Relaxed structures: Hg5Se4Te

In Hg5Se4Te, every Hg atom was replaced by Mg or Pb. Each began in the structure of Hg5Se4Te, and the atoms and the lattice relaxed within its symmetry.

Hg5Se4Te (R3m), relaxed in BEEF-vdW (VASP):
{"group": "R3m", "cell": {"a": 4.545, "c": 55.655}, "sites": [["Hg", "3a", 0, 0, 0.2033], ["Hg", "3a", 0, 0, 0.3983], ["Hg", "3a", 0, 0, 0.6015], ["Hg", "3a", 0, 0, 0.7972], ["Hg", "3a", 0, 0, 0.9999], ["Se", "3a", 0, 0, 0.0493], ["Se", "3a", 0, 0, 0.2523], ["Se", "3a", 0, 0, 0.4479], ["Se", "3a", 0, 0, 0.6508], ["Te", "3a", 0, 0, 0.8495]]}

Hg5Se4Te (R3m), relaxed in r2SCAN+rVV10 (our DFT code):
{"group": "R3m", "cell": {"a": 4.399, "c": 53.898}, "sites": [["Hg", "3a", 0, 0, 0.0001], ["Hg", "3a", 0, 0, 0.203], ["Hg", "3a", 0, 0, 0.3985], ["Hg", "3a", 0, 0, 0.6018], ["Hg", "3a", 0, 0, 0.7965], ["Se", "3a", 0, 0, 0.3491], ["Se", "3a", 0, 0, 0.5523], ["Se", "3a", 0, 0, 0.7475], ["Se", "3a", 0, 0, 0.9507], ["Te", "3a", 0, 0, 0.1507]]}

Hg5Se4Te (R3m), relaxed in HSE06 (our DFT code):
{"group": "R3m", "cell": {"a": 4.425, "c": 54.157}, "sites": [["Hg", "3a", 0, 0, 0.0001], ["Hg", "3a", 0, 0, 0.2027], ["Hg", "3a", 0, 0, 0.3986], ["Hg", "3a", 0, 0, 0.6015], ["Hg", "3a", 0, 0, 0.7969], ["Se", "3a", 0, 0, 0.3492], ["Se", "3a", 0, 0, 0.5521], ["Se", "3a", 0, 0, 0.7478], ["Se", "3a", 0, 0, 0.9507], ["Te", "3a", 0, 0, 0.1505]]}

Hg5Se4Te (R3m), relaxed in r2SCANh+SOC (our DFT code):
{"group": "R3m", "cell": {"a": 4.395, "c": 53.928}, "sites": [["Hg", "3a", 0, 0, 0.0001], ["Hg", "3a", 0, 0, 0.203], ["Hg", "3a", 0, 0, 0.3984], ["Hg", "3a", 0, 0, 0.6017], ["Hg", "3a", 0, 0, 0.7965], ["Se", "3a", 0, 0, 0.3491], ["Se", "3a", 0, 0, 0.5522], ["Se", "3a", 0, 0, 0.7476], ["Se", "3a", 0, 0, 0.9507], ["Te", "3a", 0, 0, 0.1506]]}

Mg5Se4Te (R3m), relaxed in BEEF-vdW (VASP):
{"group": "R3m", "cell": {"a": 4.321, "c": 53.036}, "sites": [["Mg", "3a", 0, 0, 0.204], ["Mg", "3a", 0, 0, 0.3979], ["Mg", "3a", 0, 0, 0.602], ["Mg", "3a", 0, 0, 0.7959], ["Mg", "3a", 0, 0, 0.9999], ["Se", "3a", 0, 0, 0.3488], ["Se", "3a", 0, 0, 0.5528], ["Se", "3a", 0, 0, 0.7469], ["Se", "3a", 0, 0, 0.9509], ["Te", "3a", 0, 0, 0.1509]]}

Mg5Se4Te (R3m), relaxed in r2SCAN+rVV10 (our DFT code):
{"group": "R3m", "cell": {"a": 4.261, "c": 52.292}, "sites": [["Mg", "3a", 0, 0, 0.2041], ["Mg", "3a", 0, 0, 0.3979], ["Mg", "3a", 0, 0, 0.602], ["Mg", "3a", 0, 0, 0.7958], ["Mg", "3a", 0, 0, 0], ["Se", "3a", 0, 0, 0.3488], ["Se", "3a", 0, 0, 0.5529], ["Se", "3a", 0, 0, 0.7467], ["Se", "3a", 0, 0, 0.9509], ["Te", "3a", 0, 0, 0.151]]}

Mg5Se4Te (R3m), relaxed in HSE06 (our DFT code):
{"group": "R3m", "cell": {"a": 4.279, "c": 52.508}, "sites": [["Mg", "3a", 0, 0, 0.204], ["Mg", "3a", 0, 0, 0.398], ["Mg", "3a", 0, 0, 0.6019], ["Mg", "3a", 0, 0, 0.7959], ["Mg", "3a", 0, 0, 0], ["Se", "3a", 0, 0, 0.3489], ["Se", "3a", 0, 0, 0.5528], ["Se", "3a", 0, 0, 0.7468], ["Se", "3a", 0, 0, 0.9508], ["Te", "3a", 0, 0, 0.1509]]}

Mg5Se4Te (R3m), relaxed in r2SCANh+SOC (our DFT code):
{"group": "R3m", "cell": {"a": 4.269, "c": 52.408}, "sites": [["Mg", "3a", 0, 0, 0.2041], ["Mg", "3a", 0, 0, 0.3979], ["Mg", "3a", 0, 0, 0.602], ["Mg", "3a", 0, 0, 0.7958], ["Mg", "3a", 0, 0, 0.9999], ["Se", "3a", 0, 0, 0.3488], ["Se", "3a", 0, 0, 0.5529], ["Se", "3a", 0, 0, 0.7468], ["Se", "3a", 0, 0, 0.9509], ["Te", "3a", 0, 0, 0.1509]]}

Mg5Se4Te (R3m), relaxed in LDA (CP2K):
{"group": "R3m", "cell": {"a": 4.254, "c": 52.154}, "sites": [["Mg", "3a", 0, 0, 0.2041], ["Mg", "3a", 0, 0, 0.3979], ["Mg", "3a", 0, 0, 0.6021], ["Mg", "3a", 0, 0, 0.7958], ["Mg", "3a", 0, 0, 0], ["Se", "3a", 0, 0, 0.3488], ["Se", "3a", 0, 0, 0.5529], ["Se", "3a", 0, 0, 0.7467], ["Se", "3a", 0, 0, 0.9508], ["Te", "3a", 0, 0, 0.1508]]}

Pb5Se4Te (R3m), unstable to distortion according to a learned potential, relaxed in BEEF-vdW (VASP):
{"group": "R3m", "cell": {"a": 4.401, "c": 74.938}, "sites": [["Pb", "3a", 0, 0, 0.201], ["Pb", "3a", 0, 0, 0.397], ["Pb", "3a", 0, 0, 0.5996], ["Pb", "3a", 0, 0, 0.796], ["Pb", "3a", 0, 0, 0.9983], ["Se", "3a", 0, 0, 0.3508], ["Se", "3a", 0, 0, 0.5535], ["Se", "3a", 0, 0, 0.7495], ["Se", "3a", 0, 0, 0.9521], ["Te", "3a", 0, 0, 0.1523]]}

Pb5Se4Te (R3m), unstable to distortion according to a learned potential, relaxed in r2SCAN+rVV10 (our DFT code):
{"group": "R3m", "cell": {"a": 4.176, "c": 75.705}, "sites": [["Pb", "3a", 0, 0, 0.002], ["Pb", "3a", 0, 0, 0.2042], ["Pb", "3a", 0, 0, 0.4008], ["Pb", "3a", 0, 0, 0.6032], ["Pb", "3a", 0, 0, 0.7995], ["Se", "3a", 0, 0, 0.0476], ["Se", "3a", 0, 0, 0.2501], ["Se", "3a", 0, 0, 0.4463], ["Se", "3a", 0, 0, 0.6488], ["Te", "3a", 0, 0, 0.8476]]}

Pb5Se4Te (R3m), unstable to distortion according to a learned potential, relaxed in HSE06 (our DFT code):
{"group": "R3m", "cell": {"a": 4.25, "c": 76.79}, "sites": [["Pb", "3a", 0, 0, 0.201], ["Pb", "3a", 0, 0, 0.3972], ["Pb", "3a", 0, 0, 0.5997], ["Pb", "3a", 0, 0, 0.7963], ["Pb", "3a", 0, 0, 0.9985], ["Se", "3a", 0, 0, 0.3507], ["Se", "3a", 0, 0, 0.5532], ["Se", "3a", 0, 0, 0.7494], ["Se", "3a", 0, 0, 0.9519], ["Te", "3a", 0, 0, 0.1521]]}

Pb5Se4Te (R3m), unstable to distortion according to a learned potential, relaxed in r2SCANh+SOC (our DFT code):
{"group": "R3m", "cell": {"a": 4.151, "c": 79.835}, "sites": [["Pb", "3a", 0, 0, 0.201], ["Pb", "3a", 0, 0, 0.3974], ["Pb", "3a", 0, 0, 0.5998], ["Pb", "3a", 0, 0, 0.7965], ["Pb", "3a", 0, 0, 0.9986], ["Se", "3a", 0, 0, 0.3506], ["Se", "3a", 0, 0, 0.553], ["Se", "3a", 0, 0, 0.7495], ["Se", "3a", 0, 0, 0.9518], ["Te", "3a", 0, 0, 0.1519]]}

Pb5Se4Te (R3m), unstable to distortion according to a learned potential, relaxed in LDA (CP2K):
{"group": "R3m", "cell": {"a": 4.066, "c": 74.799}, "sites": [["Pb", "3a", 0, 0, 0.2006], ["Pb", "3a", 0, 0, 0.3966], ["Pb", "3a", 0, 0, 0.5992], ["Pb", "3a", 0, 0, 0.7957], ["Pb", "3a", 0, 0, 0.9979], ["Se", "3a", 0, 0, 0.3512], ["Se", "3a", 0, 0, 0.5539], ["Se", "3a", 0, 0, 0.75], ["Se", "3a", 0, 0, 0.9526], ["Te", "3a", 0, 0, 0.1523]]}

Pb5Se4Te (R3m), held on the lattice of Hg5Se4Te, relaxed in r2SCAN (our DFT code):
{"group": "R3m", "cell": {"a": 4.428, "c": 54.248}, "sites": [["Pb", "3a", 0, 0, 0.0038], ["Pb", "3a", 0, 0, 0.1973], ["Pb", "3a", 0, 0, 0.4091], ["Pb", "3a", 0, 0, 0.6009], ["Pb", "3a", 0, 0, 0.7797], ["Se", "3a", 0, 0, 0.0544], ["Se", "3a", 0, 0, 0.2488], ["Se", "3a", 0, 0, 0.4667], ["Se", "3a", 0, 0, 0.652], ["Te", "3a", 0, 0, 0.8373]]}

Pb5Se4Te (R3m), held on the lattice of Hg5Se4Te, relaxed in PBEsol (our DFT code):
{"group": "R3m", "cell": {"a": 4.39, "c": 53.806}, "sites": [["Pb", "3a", 0, 0, 0.004], ["Pb", "3a", 0, 0, 0.1972], ["Pb", "3a", 0, 0, 0.4096], ["Pb", "3a", 0, 0, 0.6008], ["Pb", "3a", 0, 0, 0.7793], ["Se", "3a", 0, 0, 0.0544], ["Se", "3a", 0, 0, 0.2483], ["Se", "3a", 0, 0, 0.4676], ["Se", "3a", 0, 0, 0.6519], ["Te", "3a", 0, 0, 0.8368]]}

Pb5Se4Te (R3m), held on the lattice of Hg5Se4Te, relaxed in BEEF-vdW (VASP):
{"group": "R3m", "cell": {"a": 4.545, "c": 55.655}, "sites": [["Pb", "3a", 0, 0, 0.004], ["Pb", "3a", 0, 0, 0.197], ["Pb", "3a", 0, 0, 0.4091], ["Pb", "3a", 0, 0, 0.6007], ["Pb", "3a", 0, 0, 0.7802], ["Se", "3a", 0, 0, 0.0547], ["Se", "3a", 0, 0, 0.2486], ["Se", "3a", 0, 0, 0.4662], ["Se", "3a", 0, 0, 0.652], ["Te", "3a", 0, 0, 0.8374]]}

Pb5Se4Te (R3m), held on the lattice of Hg5Se4Te, relaxed in r2SCAN+rVV10 (our DFT code):
{"group": "R3m", "cell": {"a": 4.399, "c": 53.897}, "sites": [["Pb", "3a", 0, 0, 0.2206], ["Pb", "3a", 0, 0, 0.399], ["Pb", "3a", 0, 0, 0.5908], ["Pb", "3a", 0, 0, 0.8026], ["Pb", "3a", 0, 0, 0.9962], ["Se", "3a", 0, 0, 0.348], ["Se", "3a", 0, 0, 0.533], ["Se", "3a", 0, 0, 0.7513], ["Se", "3a", 0, 0, 0.9457], ["Te", "3a", 0, 0, 0.1628]]}

Pb5Se4Te (R3m), held on the lattice of Hg5Se4Te, relaxed in HSE06 (our DFT code):
{"group": "R3m", "cell": {"a": 4.425, "c": 54.158}, "sites": [["Pb", "3a", 0, 0, 0.004], ["Pb", "3a", 0, 0, 0.1969], ["Pb", "3a", 0, 0, 0.4093], ["Pb", "3a", 0, 0, 0.6008], ["Pb", "3a", 0, 0, 0.78], ["Se", "3a", 0, 0, 0.0547], ["Se", "3a", 0, 0, 0.2486], ["Se", "3a", 0, 0, 0.4667], ["Se", "3a", 0, 0, 0.6521], ["Te", "3a", 0, 0, 0.837]]}

Pb5Se4Te (R3m), held on the lattice of Hg5Se4Te, relaxed in r2SCANh+SOC (our DFT code):
{"group": "R3m", "cell": {"a": 4.396, "c": 53.915}, "sites": [["Pb", "3a", 0, 0, 0.2205], ["Pb", "3a", 0, 0, 0.3991], ["Pb", "3a", 0, 0, 0.591], ["Pb", "3a", 0, 0, 0.8027], ["Pb", "3a", 0, 0, 0.9963], ["Se", "3a", 0, 0, 0.348], ["Se", "3a", 0, 0, 0.5329], ["Se", "3a", 0, 0, 0.7513], ["Se", "3a", 0, 0, 0.9458], ["Te", "3a", 0, 0, 0.1626]]}

Pb5Se4Te (R3m), held on the lattice of Hg5Se4Te, relaxed in LDA (CP2K):
{"group": "R3m", "cell": {"a": 4.356, "c": 53.404}, "sites": [["Pb", "3a", 0, 0, 0.221], ["Pb", "3a", 0, 0, 0.3989], ["Pb", "3a", 0, 0, 0.591], ["Pb", "3a", 0, 0, 0.8021], ["Pb", "3a", 0, 0, 0.9966], ["Se", "3a", 0, 0, 0.348], ["Se", "3a", 0, 0, 0.5327], ["Se", "3a", 0, 0, 0.7509], ["Se", "3a", 0, 0, 0.9465], ["Te", "3a", 0, 0, 0.1623]]}
